Monoclinic Hg3Zn3Se3STe2 from first principles

Hg3Zn3Se3STe2 was derived from Hg3Zn3Se4Te2 (Cm; itself made from ZnSe by substitution) by replacing 25% of the Se by S in an ordered pattern.

How was it computed?
Structure relaxed by r2SCAN in our DFT code. Also run on that structure: the hybrid HSE06 (VASP). Relaxed separately: PBEsol (our DFT code).

Computing times, on virtual CPUs of a shared AMD EPYC server
Method | k-points | One run
r2SCAN (our DFT code) | 6×6×3 | 4.1 min on 1 CPU
PBEsol (our DFT code) | 6×6×3 | 2.6 min on 1 CPU
TASK (VASP) | 6×6×3 | not given
r2SCAN+D3(BJ) (our DFT code) | 6×6×3 | 1.9 min on 1 CPU
HSE06 (VASP) | 4×4×2 | not given
One run is the wall time to compute the 12-atom cell from scratch, at fixed geometry with those k-points, plus any analysis of its bands, orbitals and charges, which differs between methods.

Spin-orbit coupling is left out of the properties listed below, though the crystal holds Hg and Te. The formation energy's elemental references include the S8 molecule.

Where are the atoms?
The crystal is monoclinic (Cm). Its primitive cell in POSCAR format:
Hg3Zn3Se3STe2
1.0
0 -4.2686 0
-7.8328 2.1343 0.0105
2.74 0 -9.8166
Zn S Se Te Hg
3 1 3 2 3
Direct
0.5434 0.0867 0.1094
0.2862 0.5725 0.0785
0.2203 0.4406 0.4469
0.43 0.86 0.2246
0.49 0.98 0.8575
0.1006 0.2011 0.5613
0.8097 0.6193 0.4987
0.147 0.294 0.1819
0.7736 0.5471 0.9272
0.8911 0.7822 0.7624
0.6151 0.2303 0.726
0.9431 0.8861 0.3756

What does the calculation predict?
Property | r2SCAN | HSE06 | PBEsol
Band gap (eV) | 0.32 | 0.81 | 0.00
Formation energy (eV/atom) | −0.455 | n/a | −0.350
Volume per atom (Å³) | 27.34 | n/a | 26.71
Bulk modulus (GPa) | n/a | n/a | 53
Harmonic-mean electron mass (m_e) | 0.046 | n/a | n/a

In r2SCAN the valence edge is mainly Te p and Se p; the conduction edge is mainly Hg s and Zn s.

What is known of its stability?
At 0 K, r2SCAN finds no imaginary vibration at the zone centre. Its r2SCAN energy of mixing from Hg3Zn3Se4Te2 and Hg3Zn3S4Te2 in the Cm structure is −4 meV/atom.